Computed properties of Na3LiS4 (P-6m2)

The starting structure is that of NaS (P6_3/mmc), with 1/4 of the Na replaced by Li in one ordered arrangement.

We optimised the atoms and lattice with plane-wave PBEsol in GPAW, keeping the symmetry. We then ran the hybrid HSE06@PBE (GPAW) on the result. For comparison we relaxed it with the machine-learned potential PET-OMAD-S.

Computing times, on virtual CPUs of a shared server
Method | k-points | One run
PBEsol (GPAW) | 7×7×3 | 26 s on 2 CPUs
HSE06@PBE (GPAW) | 4×4×1 | 21 s on 2 CPUs
PET-OMAD-S | n/a | under 1 s on 1 CPU
One run is the wall time to compute the 8-atom cell from scratch, at fixed geometry with those k-points, plus any analysis of its bands, orbitals and charges, which differs between methods.

The formation energy's elemental references include the S8 molecule.

The crystal is hexagonal (P-6m2). Its primitive cell in JSON:
{"lattice_angstrom": [[4.316, 0.0, 0.0], [-2.158, 3.7378, 0.0], [0.0, 0.0, 10.1514]], "species": ["Li", "Na", "Na", "Na", "S", "S", "S", "S"], "fractional": [[0.6667, 0.3333, 0.5], [0.0, 0.0, 0.7484], [0.0, 0.0, 0.2516], [0.3333, 0.6667, 0.0], [0.3333, 0.6667, 0.3945], [0.6667, 0.3333, 0.8932], [0.6667, 0.3333, 0.1068], [0.3333, 0.6667, 0.6055]]}

At 0 K, PBEsol finds it unstable, with imaginary vibration at the zone centre (down to 48i cm⁻¹).

Property | Method and value
Band gap (eV) | PBEsol gives 1.05, HSE06@PBE gives 2.20
Formation energy (eV/atom) | PBEsol gives −0.867, PET-OMAD-S gives −0.861
Volume per atom (Å³) | PBEsol gives 20.47, PET-OMAD-S gives 20.52
Harmonic-mean electron mass (m_e) | PBEsol gives 0.408

In PBEsol the gap is direct; the valence edge is mainly S p; the conduction edge is mainly S p and S s.